Relaxed structures: TiSiC2

The amount of V in strained TiSiC2 was varied, by putting it in place of one Si atom (site 2 of 2) in cells of 32 and 16 atoms. In each cell the atoms and the lattice normal to the strained plane relaxed.

TiSiC2 (P3m1), under +2% of biaxial strain in the (0001) plane (on the ordered crystal's own axes), relaxed in revTPSS (VASP):
{"group": "P3m1", "cell": {"a": 3.242, "c": 10.528}, "sites": [["C", "1a", 0, 0, 0.25], ["C", "1b", "1/3", "2/3", 0.0153], ["C", "1b", "1/3", "2/3", 0.4851], ["C", "1c", "2/3", "1/3", 0.7506], ["Si", "1a", 0, 0, 0.0676], ["Si", "1b", "1/3", "2/3", 0.3057], ["Ti", "1b", "1/3", "2/3", 0.8169], ["Ti", "1c", "2/3", "1/3", 0.5569]]}

V substituting for Si (site 2 of 2) in TiSiC2 (P3m1), under +2% of biaxial strain in the (0001) plane (on the ordered crystal's own axes), 12.5% V, relaxed in PBEsol (VASP):
{"group": "P3m1", "cell": {"a": 6.485, "c": 10.373}, "sites": [["C", "1a", 0, 0, 0.024], ["C", "1a", 0, 0, 0.473], ["C", "1b", "1/3", "2/3", 0.2516], ["C", "1c", "2/3", "1/3", 0.7527], ["C", "3d", 0.0003, 0.5002, 0.4911], ["C", "3d", 0.0008, 0.5004, 0.0138], ["C", "3d", 0.1647, 0.3294, 0.7498], ["C", "3d", 0.3466, 0.1733, 0.2511], ["Si", "1b", "1/3", "2/3", 0.0664], ["Si", "3d", 0.0009, 0.5005, 0.3102], ["Si", "3d", 0.3377, 0.1689, 0.0662], ["Ti", "1a", 0, 0, 0.8187], ["Ti", "1c", "2/3", "1/3", 0.5608], ["Ti", "3d", 0.0011, 0.5005, 0.8127], ["Ti", "3d", 0.165, 0.3299, 0.5559], ["V", "1a", 0, 0, 0.2925]]}

V substituting for Si (site 2 of 2) in TiSiC2 (P3m1), under +2% of biaxial strain in the (0001) plane (on the ordered crystal's own axes), 25% V, spin-polarized, relaxed in PBEsol (VASP):
16
Lattice="1.6211 2.8079 0 1.6211 -2.8079 0 0 0 -20.759" pbc="T T T"
Ti 1.621 -0.936 -18.848
C 1.621 0.936 -18.199
Ti 1.621 0.936 -16.169
C 1.621 -0.936 -15.453
Si 1.621 -0.936 -13.553
C 0 0 -12.97
Si 0 0 -11.044
C 1.621 -0.936 -10.497
Ti 1.621 -0.936 -8.419
C 1.621 0.936 -7.768
Ti 1.621 0.936 -5.758
C 1.621 -0.936 -5.071
V 1.621 -0.936 -3.182
C 0 0 -2.609
Si 0 0 -0.709
C 1.621 -0.936 -0.211

V substituting for Si (site 2 of 2) in TiSiC2 (P3m1), under +2% of biaxial strain in the (0001) plane (on the ordered crystal's own axes), 25% V, spin-polarized, relaxed in revTPSS (VASP):
16
Lattice="1.6211 2.8079 0 1.6211 -2.8079 0 0 0 -21.0026" pbc="T T T"
Ti 1.621 -0.936 -19.079
C 1.621 0.936 -18.398
Ti 1.621 0.936 -16.349
C 1.621 -0.936 -15.596
Si 1.621 -0.936 -13.702
C 0 0 -13.12
Si 0 0 -11.196
C 1.621 -0.936 -10.65
Ti 1.621 -0.936 -8.555
C 1.621 0.936 -7.873
Ti 1.621 0.936 -5.842
C 1.621 -0.936 -5.118
V 1.621 -0.936 -3.215
C 0 0 -2.607
Si 0 0 -0.711
C 1.621 -0.936 -0.216
